Relaxed structures: GeSi3O8

The Si and Ge atoms of GeSi3O8 were arranged in different patterns on the sites that they share. All patterns used one cell of 24 atoms with 8 of these sites, and the atoms and the lattice relaxed.

GeSi3O8 (Pmm2), relaxed in PBEsol:
{"group": "Pmm2", "cell": {"a": 6.014, "b": 6.017, "c": 5.464}, "sites": [["Ge", "1c", 0.5, 0, 0.2519], ["Ge", "1d", 0.5, 0.5, 0.9984], ["O", "2e", 0.1865, 0, 0.2497], ["O", "2e", 0.1919, 0, 0.7496], ["O", "2f", 0.3, 0.5, 0.7389], ["O", "2f", 0.303, 0.5, 0.2617], ["O", "2g", 0, 0.3057, 0.4998], ["O", "2g", 0, 0.3084, 0.0001], ["O", "2h", 0.5, 0.1913, 0.988], ["O", "2h", 0.5, 0.1978, 0.5118], ["Si", "1a", 0, 0, 0.5015], ["Si", "1a", 0, 0, 0.9979], ["Si", "1b", 0, 0.5, 0.2524], ["Si", "1b", 0, 0.5, 0.7477], ["Si", "1c", 0.5, 0, 0.7481], ["Si", "1d", 0.5, 0.5, 0.5028]]}
